Relaxed structures from a DFT study of interstitial Si in GeAsSe (Pnna)

They can include metastable forms and reference structures, such as a clean host or a free molecule. Learned potentials proposed many of the starting structures, and made any amorphous part.

A periodic cell (As32Ge32Se32Si, charge +4), relaxed in r2SCAN+rVV10:
97
Lattice="10.1717 10.1885 0 10.1717 -10.1885 0 10.1717 0 -11.9088" pbc="T T T"
Si 21.956 -6.202 -11.382
Se 25.838 -1.617 -10.74
Se 22.53 1.646 -10.664
Se 27.604 1.617 -10.706
Se 20.7 8.731 -10.728
Se 15.791 -1.656 -10.648
Se 20.793 -1.604 -10.581
Se 17.43 1.654 -10.582
Se 12.537 1.776 -10.649
As 14.89 -5.933 -10.459
As 13.13 -4.2 -10.462
As 18.24 -4.077 -10.402
As 19.985 4.218 -10.386
As 18.273 6.001 -10.425
As 15.039 4.109 -10.288
As 23.315 -4.519 -10.186
As 19.982 -5.833 -9.999
Ge 26.714 -0.005 -9.218
Ge 11.363 0.077 -9.17
Ge 21.618 0.095 -9.156
Ge 16.621 -0.025 -9.141
Ge 14.245 -2.543 -9.046
Ge 24.416 -2.353 -9
Ge 23.956 2.604 -9.013
Ge 19.37 7.695 -9.021
Ge 18.763 -7.733 -8.95
Ge 19.381 -2.478 -8.894
Ge 18.859 2.606 -8.919
Ge 16.515 -5.019 -8.836
Ge 21.665 5.126 -8.815
Ge 16.657 5.184 -8.756
Ge 13.941 2.586 -8.738
Ge 21.72 -5.07 -8.368
As 13.093 -0.854 -7.668
As 8.013 -0.891 -7.586
As 25.08 0.933 -7.606
As 18.264 -0.818 -7.478
As 23.293 -0.755 -7.526
As 14.944 0.774 -7.496
As 9.736 0.874 -7.49
As 19.989 0.948 -7.513
Se 10.602 -3.428 -7.352
Se 17.498 -6.57 -7.332
Se 15.61 -3.459 -7.311
Se 22.585 3.556 -7.317
Se 15.435 6.655 -7.344
Se 17.479 3.598 -7.237
Se 20.732 -3.387 -7.106
Se 12.394 3.358 -7.091
Se 7.879 -3.505 -4.76
Se 12.949 -3.601 -4.652
Se 9.792 3.507 -4.654
Se 19.93 3.515 -4.723
Se 14.845 -6.709 -4.643
Se 18.092 -3.523 -4.626
Se 14.883 3.487 -4.626
Se 13.067 6.693 -4.629
As 5.441 -0.853 -4.425
As 15.603 -0.889 -4.367
As 20.69 -0.905 -4.375
As 10.565 -0.832 -4.45
As 17.351 0.85 -4.389
As 22.441 0.834 -4.439
As 7.203 0.878 -4.434
As 12.324 0.894 -4.395
Ge 8.757 -5.093 -3.272
Ge 14.124 -5.019 -3.213
Ge 8.895 5.098 -3.156
Ge 13.96 5.085 -3.15
Ge 11.064 -7.736 -3.069
Ge 16.719 -2.552 -2.953
Ge 6.538 -2.543 -3.032
Ge 11.62 -2.486 -3.002
Ge 6.135 2.538 -2.981
Ge 16.268 2.532 -2.951
Ge 11.199 2.556 -2.975
Ge 11.657 7.637 -2.959
Ge 3.785 0.012 -2.812
Ge 8.891 0.022 -2.842
Ge 13.957 0.011 -2.765
Ge 19.008 -0.034 -2.784
As 12.073 -5.856 -1.83
As 10.351 -4.09 -1.637
As 17.368 4.246 -1.574
As 15.627 5.998 -1.573
As 15.659 -4.239 -1.488
As 7.238 4.194 -1.546
As 12.292 4.224 -1.545
As 10.552 5.974 -1.547
Se 8.043 -1.65 -1.405
Se 9.734 -8.576 -1.311
Se 2.9 -1.567 -1.311
Se 13.033 -1.618 -1.316
Se 18.132 -1.614 -1.279
Se 4.671 1.635 -1.339
Se 9.776 1.593 -1.324
Se 14.866 1.594 -1.271

A periodic cell (As32Ge32Se32Si), relaxed in r2SCAN+rVV10:
97
Lattice="10.1717 10.1885 0 10.1717 -10.1885 0 10.1717 0 -11.9088" pbc="T T T"
Se 15.667 -1.554 -10.594
Se 25.812 -1.565 -10.62
Se 20.616 -1.48 -10.615
Se 22.522 1.607 -10.581
Se 20.707 8.598 -10.553
As 19.98 -5.925 -10.48
Se 12.367 1.566 -10.547
Se 17.494 1.602 -10.511
Se 27.635 1.628 -10.528
As 14.901 -5.975 -10.352
As 13.15 -4.226 -10.361
As 18.21 -4.213 -10.369
As 23.473 -4.311 -10.34
As 14.992 4.115 -10.253
As 19.973 4.209 -10.302
As 18.221 5.949 -10.299
Ge 16.564 -0.002 -9.05
Ge 21.617 0.017 -9.093
Ge 26.728 0.006 -9.104
Ge 24.418 -2.535 -8.962
Ge 11.425 0.002 -9.044
Ge 14.249 -2.545 -8.949
Ge 19.297 -2.538 -8.936
Ge 13.772 2.509 -8.868
Ge 23.967 2.546 -8.932
Ge 19.306 7.635 -8.889
Ge 18.91 -7.576 -8.848
Ge 21.667 -5.109 -8.838
Ge 18.903 2.549 -8.842
Ge 16.573 -5.114 -8.74
Ge 16.587 5.083 -8.657
Ge 21.66 5.108 -8.733
As 8.008 -0.899 -7.474
As 13.138 -0.903 -7.495
As 18.234 -0.885 -7.45
As 23.296 -0.887 -7.523
As 14.874 0.846 -7.455
As 25.039 0.865 -7.509
As 9.742 0.85 -7.437
As 19.985 0.858 -7.442
Se 15.674 -3.477 -7.29
Se 20.78 -3.496 -7.34
Se 12.312 3.498 -7.27
Se 22.589 3.523 -7.254
Se 15.594 6.713 -7.257
Se 17.355 -6.708 -7.198
Se 10.565 -3.504 -7.233
Se 17.519 3.519 -7.16
Se 17.713 6.402 -4.97
As 10.737 -0.628 -4.797
Se 13.101 -3.655 -4.745
Se 18.119 -3.494 -4.635
Se 9.752 3.532 -4.647
Se 14.843 3.494 -4.571
Se 20.024 3.464 -4.643
Se 13.052 6.689 -4.602
Se 14.818 -6.747 -4.513
As 12.47 1.118 -4.508
As 15.638 -0.861 -4.401
As 5.417 -0.839 -4.401
As 7.18 0.893 -4.45
As 17.371 0.89 -4.381
As 20.754 -0.801 -4.335
As 22.484 0.96 -4.262
Ge 8.628 -5.159 -3.394
Ge 11.657 -2.376 -3.366
Ge 6.466 -2.678 -3.197
Ge 13.925 -5.103 -3.05
Ge 9.057 0.023 -3.108
Ge 8.857 5.122 -3.141
Ge 13.935 5.101 -3.092
Ge 16.722 -2.525 -2.965
Ge 11.22 2.613 -3.016
Ge 6.151 2.536 -2.906
Ge 16.253 2.516 -2.908
Ge 11.648 7.674 -2.942
Ge 11.167 -7.575 -2.816
Ge 13.951 0.039 -2.834
Ge 19.04 0.035 -2.763
Ge 3.812 0.015 -2.704
Si 9.949 -3.582 -2.26
Se 8.339 -1.892 -1.706
As 17.38 4.217 -1.554
As 15.628 -4.179 -1.517
Se 12.929 -1.625 -1.487
As 7.208 4.259 -1.507
As 12.24 4.255 -1.502
As 10.51 6.018 -1.532
As 15.643 5.995 -1.536
As 12.442 -6.081 -1.363
Se 9.846 1.476 -1.419
Se 2.899 -1.607 -1.259
Se 18.146 -1.583 -1.3
Se 14.863 1.539 -1.255
Se 9.691 -8.542 -1.231
Se 4.883 1.472 -1.195
As 11.148 -4.188 -0.41

A periodic cell (As16Ge16Se16Si), relaxed in r2SCAN+rVV10:
49
Lattice="10.1717 0 0 0 10.1885 0 0 0 11.9088" pbc="T T T"
Se 5.415 8.633 1.178
Se 0.318 8.629 1.292
Se 2.008 1.559 1.355
Se 7.276 1.588 1.426
As 4.698 4.053 1.42
As 9.851 4.144 1.381
As 8.048 5.867 1.394
As 2.929 5.8 1.486
Ge 3.972 7.701 2.787
Ge 6.318 10.144 2.783
Ge 3.538 2.478 2.923
Ge 9.067 7.553 2.857
Ge 1.105 10.187 2.908
Ge 6.345 4.997 3.027
Ge 1.217 4.994 3.11
Ge 8.694 2.53 3.171
As 4.61 0.827 4.37
Se 5.268 6.584 4.437
As 7.903 9.104 4.362
As 2.871 9.245 4.365
As 9.594 0.691 4.593
Se 2.206 3.502 4.631
Se 0.286 6.591 4.557
Se 7.07 3.511 4.696
Se 8.027 6.712 7.247
As 7.285 0.956 7.279
Se 4.675 3.504 7.268
Se 2.702 6.496 7.342
As 5.499 9.378 7.257
Se 9.987 3.749 7.431
As 0.458 9.378 7.42
As 2.155 0.993 7.493
Ge 6.233 2.581 8.807
Ge 3.801 5.028 8.838
Ge 6.511 7.734 8.768
Ge 8.92 5.271 8.899
Ge 3.914 0.045 8.956
Ge 8.865 0.065 8.953
Ge 1.499 7.786 8.956
Ge 1.069 2.541 9.059
As 7.177 4.288 10.334
As 5.483 6.079 10.272
Se 5.05 1.406 10.503
As 2.653 3.662 10.524
As 10.119 6.748 10.504
Se 3.076 8.644 10.501
Se 7.698 8.879 10.469
Se 9.683 1.605 10.574
Si 1.3 5.213 11.647

A periodic cell (As32Ge32Se32Si, charge +1, atomic moments summing to 0.6 μB), relaxed in r2SCAN+rVV10:
97
Lattice="10.1717 10.1885 0 10.1717 -10.1885 0 10.1717 0 -11.9088" pbc="T T T"
Se 15.656 -1.596 -10.682
Se 20.735 -1.636 -10.621
Se 25.817 -1.608 -10.602
Se 22.515 1.52 -10.589
Se 12.358 1.623 -10.626
Se 17.449 1.567 -10.624
Se 27.611 1.606 -10.58
Se 20.73 8.658 -10.618
As 19.967 -5.995 -10.377
As 18.216 -4.252 -10.418
As 23.314 -4.216 -10.392
As 25.064 4.099 -10.425
As 14.892 4.229 -10.399
As 19.989 4.252 -10.382
As 18.227 6.019 -10.427
As 23.277 5.839 -10.339
Ge 21.613 -0.068 -9.086
Ge 16.546 -0.025 -9.144
Ge 26.713 -0.01 -9.108
Ge 11.448 0.063 -9.111
Ge 19.306 -2.592 -8.974
Ge 14.2 -2.451 -9.025
Ge 13.785 2.573 -8.972
Ge 19.32 7.676 -8.971
Ge 18.851 -7.619 -8.917
Ge 24.409 -2.57 -8.934
Ge 18.867 2.451 -8.928
Ge 23.933 2.487 -8.948
Ge 16.528 -5.108 -8.821
Ge 21.639 -5.092 -8.788
Ge 16.57 5.095 -8.801
Ge 21.602 5.058 -8.689
As 14.89 0.905 -7.555
As 18.184 -0.952 -7.536
As 8.056 -0.862 -7.51
As 23.31 -0.911 -7.492
As 13.13 -0.819 -7.523
As 19.933 0.776 -7.471
As 9.784 0.909 -7.493
As 25.042 0.851 -7.504
Se 15.507 -3.544 -7.365
Se 17.441 -6.633 -7.27
Se 10.543 -3.484 -7.279
Se 20.722 -3.512 -7.291
Se 12.388 3.523 -7.292
Se 17.492 3.526 -7.295
Se 22.55 3.469 -7.256
Se 15.673 6.672 -7.285
Se 14.914 -6.676 -4.662
Se 8.003 -3.501 -4.663
Se 13.05 -3.536 -4.679
Se 20.014 3.528 -4.689
Se 18.237 -3.476 -4.597
As 15.655 -0.884 -4.595
As 17.421 0.875 -4.61
Se 14.863 3.467 -4.644
Se 10.014 3.701 -4.464
Se 12.879 6.494 -4.5
As 5.496 -0.856 -4.42
As 10.58 -0.871 -4.388
As 20.778 -0.865 -4.399
As 7.252 0.881 -4.421
As 12.311 0.884 -4.376
As 22.505 0.897 -4.414
Ge 8.927 -5.088 -3.181
Ge 13.986 -5.093 -3.173
Ge 16.707 -2.487 -3.067
Ge 16.385 2.501 -3.085
Ge 14.012 5.004 -3.063
Ge 11.227 -7.617 -3.002
Ge 11.687 -2.555 -2.993
Ge 6.585 -2.546 -3.009
Ge 6.171 2.58 -3.001
Ge 8.923 5.204 -2.995
Ge 14.065 -0.053 -2.894
Ge 19.026 0.067 -2.909
Ge 11.659 7.732 -2.871
Ge 8.9 -0.003 -2.8
Ge 3.849 0.052 -2.816
Ge 11.269 2.495 -2.843
As 12.322 -5.959 -1.561
As 10.578 -4.209 -1.565
As 15.643 -4.151 -1.598
As 17.425 4.183 -1.607
As 15.702 5.963 -1.566
As 7.196 4.263 -1.527
Se 9.754 -8.549 -1.382
Se 13.156 -1.62 -1.374
Se 17.878 -1.304 -1.376
Se 15.221 1.327 -1.378
As 12.879 3.6 -1.378
Se 7.975 -1.593 -1.327
Se 2.981 -1.53 -1.289
Se 4.758 1.64 -1.328
Se 9.769 1.575 -1.261
As 10.094 6.658 -1.346
Si 11.503 5.135 -0.238

A periodic cell (As16Ge16Se16Si, charge +1, atomic moments summing to 0.5 μB), relaxed in r2SCAN+rVV10:
49
Lattice="10.1717 0 0 0 10.1885 0 0 0 11.9088" pbc="T T T"
Si 0.872 6.674 0.519
Se 5.62 8.553 1.312
Se 10.009 8.863 1.262
Se 2.112 1.525 1.354
Se 7.351 1.56 1.37
As 9.9 4.442 1.511
As 3.155 5.763 1.538
As 4.87 3.924 1.628
As 7.968 5.922 1.646
Ge 1.26 10.091 2.844
Ge 6.385 0.008 2.854
Ge 4.183 7.541 2.897
Ge 3.547 2.433 3.027
Ge 8.866 2.522 2.986
Ge 8.955 7.61 3.119
Ge 1.379 5.106 3.185
Ge 6.41 4.892 3.264
As 4.624 0.75 4.427
As 2.954 9.106 4.35
As 9.803 0.787 4.493
Se 0.498 6.823 4.58
As 7.956 9.313 4.551
Se 7.433 3.387 4.737
Se 2.207 3.494 4.7
Se 5.447 6.546 4.653
Se 7.831 6.568 7.175
Se 2.964 6.696 7.239
Se 4.74 3.484 7.328
Se 9.827 3.504 7.299
As 0.449 9.424 7.419
As 2.218 0.98 7.529
As 7.199 0.917 7.565
As 5.455 9.343 7.551
Ge 8.717 5.035 8.702
Ge 3.815 5.102 8.766
Ge 1.55 7.756 8.82
Ge 6.543 7.615 8.898
Ge 1.034 2.555 8.993
Ge 8.922 0 9.071
Ge 6.097 2.543 9.056
Ge 3.799 0.031 9.185
As 0.4 6.028 10.105
As 2.116 4.279 10.371
As 5.437 6.001 10.388
As 7.177 4.258 10.465
Se 8.089 8.485 10.486
Se 9.78 1.575 10.622
Se 2.829 8.599 10.642
Se 4.655 1.614 10.709

A periodic cell (As32Ge32Se32Si, charge +3, atomic moments summing to 0.6 μB), relaxed in r2SCAN+rVV10:
97
Lattice="10.1717 10.1885 0 10.1717 -10.1885 0 10.1717 0 -11.9088" pbc="T T T"
Si 21.943 -3.014 -11.702
Se 20.437 -1.498 -10.665
Se 22.539 1.522 -10.663
Se 25.799 -1.672 -10.626
Se 15.56 -1.542 -10.616
Se 27.587 1.531 -10.62
Se 20.698 8.572 -10.629
Se 12.337 1.571 -10.543
As 19.925 -6.046 -10.352
As 18.162 -4.316 -10.392
Se 17.128 1.834 -10.43
As 19.945 4.208 -10.393
As 25.009 4.166 -10.385
As 23.285 5.933 -10.398
As 18.191 5.959 -10.375
As 15.294 3.679 -10.325
As 23.27 -4.358 -10.237
Ge 11.403 -0.054 -9.101
Ge 26.689 -0.056 -9.13
Ge 21.671 -0.009 -9.124
Ge 14.188 -2.586 -8.953
Ge 24.365 -2.562 -8.967
Ge 16.364 -0.012 -9.023
Ge 23.91 2.501 -8.96
Ge 19.3 7.623 -8.954
Ge 18.805 -7.719 -8.934
Ge 19.135 -2.676 -8.861
Ge 18.876 2.637 -8.851
Ge 16.484 -5.165 -8.768
Ge 13.753 2.426 -8.848
Ge 21.615 5.084 -8.784
Ge 21.518 -5.152 -8.706
Ge 16.629 5.029 -8.71
As 19.942 0.836 -7.585
As 13.023 -0.992 -7.484
As 8.008 -0.921 -7.515
As 18.14 -0.869 -7.534
As 23.284 -0.915 -7.499
As 9.746 0.827 -7.495
As 25.026 0.841 -7.534
As 14.745 0.768 -7.363
Se 17.428 -6.718 -7.274
Se 10.547 -3.513 -7.29
Se 15.656 -3.501 -7.309
Se 20.69 -3.462 -7.272
Se 22.482 3.454 -7.312
Se 15.481 6.532 -7.3
Se 12.423 3.558 -7.222
Se 17.623 3.614 -7.111
Se 14.928 -6.682 -4.71
Se 13.137 -3.5 -4.674
Se 9.774 3.509 -4.663
Se 14.917 3.553 -4.659
Se 13.029 6.691 -4.651
Se 7.996 -3.495 -4.591
Se 18.152 -3.475 -4.638
Se 20.096 3.653 -4.565
As 12.29 0.94 -4.461
As 5.455 -0.871 -4.41
As 20.7 -0.852 -4.374
As 10.563 -0.848 -4.444
As 15.711 -0.833 -4.433
As 7.219 0.858 -4.43
As 17.438 0.917 -4.383
As 22.448 0.889 -4.405
Ge 14.066 -5.102 -3.2
Ge 8.894 5.113 -3.17
Ge 13.945 5.106 -3.165
Ge 8.739 -5.131 -3.106
Ge 11.719 -2.512 -3.078
Ge 6.532 -2.521 -2.961
Ge 16.764 -2.515 -2.961
Ge 6.14 2.554 -3.018
Ge 11.189 2.578 -2.995
Ge 16.287 2.579 -2.977
Ge 11.641 7.656 -2.972
Ge 11.241 -7.652 -2.91
Ge 14.007 0.102 -2.918
Ge 3.784 0.008 -2.818
Ge 8.889 0.004 -2.82
Ge 19.065 0.034 -2.753
As 10.729 -4.265 -1.634
As 15.673 -4.217 -1.559
As 7.231 4.219 -1.573
As 12.285 4.234 -1.554
As 10.542 5.985 -1.553
As 12.475 -6.026 -1.532
As 17.303 4.25 -1.457
As 15.575 6.022 -1.541
Se 4.669 1.649 -1.363
Se 9.782 -8.539 -1.267
Se 13.104 -1.657 -1.287
Se 2.88 -1.565 -1.315
Se 7.975 -1.578 -1.32
Se 18.144 -1.555 -1.279
Se 9.795 1.586 -1.325
Se 14.845 1.633 -1.34

A periodic cell (As16Ge16Se16Si, charge +3, atomic moments summing to 0.6 μB), relaxed in r2SCAN+rVV10:
49
Lattice="10.1717 0 0 0 10.1885 0 0 0 11.9088" pbc="T T T"
Se 7.201 1.589 1.215
Se 5.331 8.641 1.204
Se 2.103 1.653 1.371
Se 0.283 8.716 1.36
As 4.608 4.265 1.505
As 2.857 5.983 1.539
As 8.064 6.029 1.486
As 9.777 4.259 1.552
Ge 6.26 0.006 2.7
Ge 8.58 2.576 2.846
Ge 1.373 10.177 2.83
Ge 3.983 7.68 2.913
Ge 3.582 2.602 3
Ge 6.316 5.202 2.999
Ge 9.097 7.651 3.005
Ge 1.244 5.119 3.196
As 9.559 0.833 4.308
As 4.692 0.911 4.391
As 7.818 9.242 4.376
Se 5.484 6.773 4.542
As 2.959 9.322 4.462
Se 7.159 3.459 4.594
Se 2.198 3.548 4.676
Se 0.338 6.723 4.673
Si 8.489 2.073 6.132
Se 4.763 3.505 7.24
Se 10.021 3.576 7.169
Se 7.953 6.667 7.245
Se 3.212 6.916 7.364
As 0.417 9.313 7.445
As 2.21 0.847 7.474
As 5.23 8.957 7.513
As 7.222 0.735 7.703
Ge 8.845 5.075 8.713
Ge 3.952 5.111 8.78
Ge 6.12 2.549 8.94
Ge 1.514 7.694 8.939
Ge 1.176 2.458 8.985
Ge 6.614 7.563 9.001
Ge 3.775 10.12 9.159
Ge 9.025 10.126 9.174
As 0.393 5.947 10.229
As 2.184 4.261 10.294
As 7.285 4.151 10.385
As 5.562 5.908 10.447
Se 4.752 1.529 10.592
Se 9.786 1.68 10.576
Se 8.017 8.585 10.638
Se 2.726 8.695 10.701

A periodic cell (As32Ge32Se32Si, charge +3, atomic moments summing to 0.6 μB), relaxed in r2SCAN+rVV10:
97
Lattice="10.1717 10.1885 0 10.1717 -10.1885 0 10.1717 0 -11.9088" pbc="T T T"
Se 15.57 -1.605 -10.671
Se 25.766 -1.548 -10.614
Se 12.357 1.617 -10.589
Se 17.381 1.568 -10.649
Se 27.656 1.593 -10.606
Se 20.746 8.592 -10.61
Se 20.586 -1.452 -10.526
Se 22.504 1.598 -10.542
As 14.88 -5.974 -10.361
As 13.115 -4.246 -10.379
As 18.234 -4.218 -10.358
As 19.947 4.232 -10.393
As 14.802 4.257 -10.394
As 18.226 6.023 -10.41
As 19.984 -5.958 -10.333
As 23.241 -4.185 -10.345
Ge 16.44 -0.023 -9.17
Ge 11.445 0.015 -9.12
Ge 21.764 -0.045 -9.063
Ge 26.739 0.006 -9.122
Ge 14.193 -2.551 -8.967
Ge 18.783 2.559 -9.042
Ge 18.87 -7.631 -8.926
Ge 19.27 -2.57 -8.87
Ge 24.386 -2.52 -8.939
Ge 13.752 2.575 -8.918
Ge 23.972 2.566 -8.911
Ge 16.498 5.201 -8.874
Ge 19.324 7.665 -8.943
Ge 16.552 -5.092 -8.769
Ge 21.619 5.089 -8.766
Ge 21.618 -5.07 -8.711
As 19.767 0.809 -7.587
As 18.022 -0.952 -7.497
As 8.05 -0.868 -7.506
As 13.105 -0.882 -7.525
As 9.792 0.883 -7.509
As 14.84 0.864 -7.524
As 25.105 0.917 -7.498
As 23.375 -0.853 -7.414
Se 17.455 -6.667 -7.269
Se 10.544 -3.515 -7.273
Se 15.668 -3.451 -7.313
Se 17.359 3.411 -7.278
Se 22.53 3.506 -7.268
Se 15.655 6.725 -7.294
Se 20.728 -3.454 -7.224
Se 12.379 3.539 -7.233
Si 18.665 2.038 -5.762
Se 14.956 -6.642 -4.678
Se 7.952 -3.578 -4.717
Se 14.901 3.416 -4.653
Se 9.816 3.47 -4.677
Se 20.18 3.552 -4.716
Se 13.101 6.617 -4.681
Se 18.19 -3.518 -4.595
Se 13.385 -3.252 -4.531
As 15.408 -1.218 -4.375
As 5.51 -0.913 -4.433
As 10.576 -0.875 -4.443
As 20.755 -0.944 -4.402
As 7.235 0.849 -4.436
As 22.52 0.785 -4.442
As 12.334 0.866 -4.424
As 17.394 0.72 -4.169
Ge 8.833 -5.096 -3.175
Ge 8.935 5.037 -3.155
Ge 13.997 5.043 -3.173
Ge 14.132 -5.072 -3.134
Ge 6.599 -2.584 -3.009
Ge 11.68 -2.474 -2.958
Ge 6.149 2.522 -3
Ge 11.221 2.528 -3.001
Ge 11.711 7.561 -2.999
Ge 11.371 -7.763 -2.918
Ge 16.79 -2.639 -2.898
Ge 16.291 2.55 -2.945
Ge 3.858 -0.06 -2.819
Ge 8.91 -0.009 -2.829
Ge 13.916 -0.042 -2.757
Ge 19.204 -0.091 -2.694
As 10.581 -4.24 -1.663
As 12.377 -5.945 -1.619
As 12.337 4.172 -1.561
As 10.599 5.92 -1.555
As 15.65 5.955 -1.573
As 15.744 -4.302 -1.451
As 7.3 4.127 -1.535
As 17.403 4.208 -1.523
Se 8.035 -1.642 -1.363
Se 4.684 1.598 -1.356
Se 9.835 -8.548 -1.304
Se 2.912 -1.625 -1.337
Se 14.97 1.488 -1.295
Se 9.807 1.58 -1.333
Se 18.148 -1.593 -1.23
Se 12.939 -1.512 -1.198

A periodic cell (As16Ge16Se16Si, charge +3, atomic moments summing to 0.6 μB), relaxed in r2SCAN+rVV10:
49
Lattice="10.1717 0 0 0 10.1885 0 0 0 11.9088" pbc="T T T"
Si 4.701 1.057 0.808
Se 5.244 8.875 1.195
Se 7.346 1.368 1.326
Se 0.486 8.577 1.296
Se 2.316 1.598 1.415
As 2.933 5.895 1.504
As 8.136 5.913 1.452
As 9.827 4.143 1.569
As 4.693 4.179 1.628
Ge 9.215 7.584 2.917
Ge 1.274 10.139 2.879
Ge 8.643 2.577 3.035
Ge 3.873 7.646 2.973
Ge 6.425 10.086 2.985
Ge 6.432 5.152 3.075
Ge 3.673 2.632 3.242
Ge 1.284 5.07 3.194
As 9.76 0.889 4.435
Se 5.559 6.879 4.453
As 8.125 9.181 4.457
As 2.909 9.297 4.506
As 4.723 0.839 4.554
Se 7.204 3.546 4.636
Se 0.364 6.658 4.66
Se 2.145 3.529 4.773
Se 2.912 6.67 7.237
Se 9.714 3.462 7.294
Se 7.892 6.637 7.272
Se 4.706 3.453 7.351
As 2.073 0.895 7.465
As 0.337 9.31 7.473
As 5.52 9.309 7.504
As 7.27 0.883 7.562
Ge 3.777 5.113 8.779
Ge 8.845 5.09 8.767
Ge 6.244 2.614 8.933
Ge 1.451 7.624 8.856
Ge 0.997 2.558 8.952
Ge 6.559 7.636 8.967
Ge 3.73 10.096 8.983
Ge 8.921 10.172 9.164
As 0.34 6.016 10.322
As 2.056 4.282 10.354
As 7.179 4.285 10.443
As 5.416 5.997 10.394
Se 4.423 1.727 10.467
Se 2.867 8.581 10.545
Se 7.978 8.588 10.627
Se 9.833 1.57 10.656

A periodic cell (As16Ge16Se16Si, charge +4), relaxed in HSE06:
49
Lattice="10.1717 0 0 0 10.1885 0 0 0 11.9088" pbc="T T T"
Si 3.787 0.013 0.143
Se 2.327 1.399 1.324
Se 7.194 1.636 1.342
Se 0.485 8.509 1.305
Se 5.281 8.8 1.267
As 2.963 5.892 1.534
As 8.103 5.889 1.498
As 4.72 4.194 1.571
As 9.806 4.16 1.564
Ge 6.386 0.083 2.89
Ge 9.194 7.558 2.926
Ge 1.245 10.051 2.898
Ge 8.637 2.562 2.994
Ge 3.904 7.578 3.046
Ge 3.751 2.562 3.113
Ge 1.274 5.065 3.144
Ge 6.422 5.082 3.112
As 8.053 9.22 4.346
As 9.729 0.854 4.383
As 4.707 0.826 4.524
Se 5.604 6.835 4.476
As 2.918 9.266 4.508
Se 2.089 3.352 4.553
Se 0.403 6.657 4.638
Se 7.254 3.527 4.662
Se 9.783 3.514 7.285
Se 7.957 6.669 7.261
As 2.04 0.943 7.432
Se 4.593 3.401 7.43
Se 3.01 6.831 7.426
As 5.589 9.32 7.437
As 7.319 0.897 7.494
As 0.305 9.368 7.478
Ge 8.872 5.105 8.749
Ge 3.804 0.024 8.842
Ge 6.328 2.669 8.815
Ge 1.266 7.581 8.792
Ge 3.789 5.114 8.878
Ge 6.606 7.649 8.938
Ge 0.995 2.581 8.967
Ge 8.893 0.027 9.171
As 2.049 4.289 10.403
As 7.223 4.265 10.416
As 0.324 6.01 10.391
As 5.502 5.991 10.382
Se 4.477 1.624 10.541
Se 3.103 8.603 10.512
Se 9.793 1.616 10.638
Se 7.99 8.604 10.605

A periodic cell (As16Ge16Se16Si, charge +3, net moment 1 μB), relaxed in HSE06:
49
Lattice="10.1717 0 0 0 10.1885 0 0 0 11.9088" pbc="T T T"
Si 1.636 7.184 0.204
Se 0.133 8.706 1.249
Se 5.403 8.639 1.292
Se 2.153 1.573 1.401
Se 6.943 1.829 1.539
As 5.122 3.643 1.631
As 9.807 4.115 1.606
As 8.057 5.832 1.55
As 2.969 5.812 1.651
Ge 4.028 7.614 2.92
Ge 1.29 10.156 2.862
Ge 6.181 10.16 2.907
Ge 9.017 7.515 3.024
Ge 3.576 2.408 3.104
Ge 8.673 2.585 3.137
Ge 6.451 4.988 3.226
Ge 1.227 5.065 3.209
As 9.712 0.774 4.399
As 2.852 9.133 4.444
As 7.933 9.247 4.372
As 4.556 0.725 4.571
Se 5.403 6.607 4.567
Se 0.379 6.742 4.626
Se 2.269 3.576 4.7
Se 7.442 3.617 4.84
Se 4.8 3.569 7.254
Se 2.954 6.709 7.265
Se 9.932 3.709 7.382
Se 8.02 6.764 7.369
As 2.12 0.997 7.524
As 0.4 9.398 7.537
As 5.529 9.384 7.547
As 7.269 0.929 7.583
Ge 3.873 5.12 8.744
Ge 8.746 5.111 8.83
Ge 1.556 7.702 8.862
Ge 1.053 2.597 9.038
Ge 6.127 2.606 8.964
Ge 6.585 7.719 9.013
Ge 3.824 0.15 9.06
Ge 8.915 0.046 9.176
As 0.553 5.962 10.287
As 2.275 4.222 10.404
As 5.452 6.034 10.382
As 7.149 4.276 10.463
Se 4.623 1.74 10.583
Se 2.963 8.519 10.632
Se 9.769 1.672 10.652
Se 8.035 8.631 10.651

A periodic cell (As16Ge16Se16Si, charge +2), relaxed in HSE06:
49
Lattice="10.1717 0 0 0 10.1885 0 0 0 11.9088" pbc="T T T"
Se 7.187 1.583 1.174
Se 5.5 8.551 1.161
Se 2.072 1.603 1.312
Se 0.401 8.596 1.26
As 4.655 4.104 1.443
As 8.037 6.021 1.374
As 9.828 4.346 1.615
As 2.863 5.783 1.612
Ge 6.316 10.175 2.686
Ge 8.643 2.435 2.809
Ge 4.014 7.718 2.782
Ge 1.224 10.181 2.79
Ge 3.527 2.513 2.934
Ge 6.341 5.102 2.948
Ge 9.114 7.661 2.865
Ge 1.246 5.089 3.33
As 4.663 0.847 4.312
As 2.923 9.28 4.326
As 7.968 9.293 4.291
As 9.702 0.865 4.355
Se 7.39 3.607 4.438
Se 5.29 6.6 4.432
Se 0.286 6.756 4.628
Se 2.19 3.454 4.678
As 7.235 0.919 7.301
Se 4.644 3.491 7.275
Se 8.066 6.71 7.314
As 5.478 9.327 7.279
Se 2.594 6.442 7.441
As 2.119 0.903 7.541
Se 10.04 3.748 7.476
As 0.407 9.319 7.563
Ge 6.182 2.542 8.806
Ge 6.501 7.692 8.783
Ge 3.774 4.995 8.866
Ge 8.899 5.212 8.927
Ge 8.8 0.076 8.997
Ge 3.886 10.144 8.976
Ge 1.07 2.489 9.08
Ge 1.432 7.704 9.08
As 7.142 4.236 10.319
As 5.471 6.032 10.273
Se 5.021 1.348 10.485
Se 3.025 8.603 10.548
Se 7.67 8.848 10.484
Se 9.655 1.618 10.577
As 2.687 3.537 10.575
As 10.005 6.665 10.629
Si 1.264 5.078 11.658
